Relaxed structures: Pt2SSe2Te

In Pt2SSe2Te, one S atom in 4 was replaced by P, Cl or Br. All runs used one cell of 24 atoms, in which the atoms and the lattice relaxed.

Pt2SSe2Te (P3m1), relaxed in PBE+D3(BJ) (VASP):
{"group": "P3m1", "cell": {"a": 3.807, "c": 9.595}, "sites": [["Pt", "1b", "1/3", "2/3", 0.0088], ["Pt", "1b", "1/3", "2/3", 0.4816], ["S", "1a", 0, 0, 0.36], ["Se", "1a", 0, 0, 0.8783], ["Se", "1c", "2/3", "1/3", 0.1412], ["Te", "1c", "2/3", "1/3", 0.63]]}

P substituting for S in Pt2SSe2Te (P3m1), 1 in 4, relaxed in PBE+D3(BJ) (VASP):
{"group": "P3m1", "cell": {"a": 7.6, "c": 9.587}, "sites": [["P", "1a", 0, 0, 0.3614], ["Pt", "1c", "2/3", "1/3", 0.013], ["Pt", "1c", "2/3", "1/3", 0.4783], ["Pt", "3d", 0.1665, 0.3331, 0.0095], ["Pt", "3d", 0.1667, 0.3335, 0.4786], ["S", "3d", 0.0013, 0.5007, 0.358], ["Se", "1a", 0, 0, 0.8781], ["Se", "1b", "1/3", "2/3", 0.1419], ["Se", "3d", 0.3281, 0.1641, 0.1443], ["Se", "3d", 0.5005, 0.001, 0.8798], ["Te", "1b", "1/3", "2/3", 0.6407], ["Te", "3d", 0.3315, 0.1658, 0.6254]]}

Cl substituting for S in Pt2SSe2Te (P3m1), 1 in 4, relaxed in PBE+D3(BJ) (VASP):
{"group": "P3m1", "cell": {"a": 7.617, "c": 9.749}, "sites": [["Cl", "1a", 0, 0, 0.3486], ["Pt", "1c", "2/3", "1/3", 0.0031], ["Pt", "1c", "2/3", "1/3", 0.4833], ["Pt", "3d", 0.1666, 0.3332, 0.0075], ["Pt", "3d", 0.1729, 0.3458, 0.4874], ["S", "3d", 0.0038, 0.5019, 0.3648], ["Se", "1a", 0, 0, 0.878], ["Se", "1b", "1/3", "2/3", 0.1387], ["Se", "3d", 0.0026, 0.5013, 0.877], ["Se", "3d", 0.3379, 0.1689, 0.1357], ["Te", "1b", "1/3", "2/3", 0.6409], ["Te", "3d", 0.3325, 0.1663, 0.6301]]}

Br substituting for S in Pt2SSe2Te (P3m1), 1 in 4, relaxed in PBE+D3(BJ) (VASP):
{"group": "P3m1", "cell": {"a": 7.634, "c": 9.798}, "sites": [["Br", "1a", 0, 0, 0.3434], ["Pt", "1c", "2/3", "1/3", 0.0008], ["Pt", "1c", "2/3", "1/3", 0.4855], ["Pt", "3d", 0.1667, 0.3335, 0.0056], ["Pt", "3d", 0.1732, 0.3465, 0.4902], ["S", "3d", 0.0042, 0.5021, 0.3681], ["Se", "1a", 0, 0, 0.877], ["Se", "1b", "1/3", "2/3", 0.1365], ["Se", "3d", 0.0025, 0.5012, 0.8762], ["Se", "3d", 0.3386, 0.1693, 0.1325], ["Te", "1b", "1/3", "2/3", 0.6442], ["Te", "3d", 0.333, 0.1665, 0.6316]]}
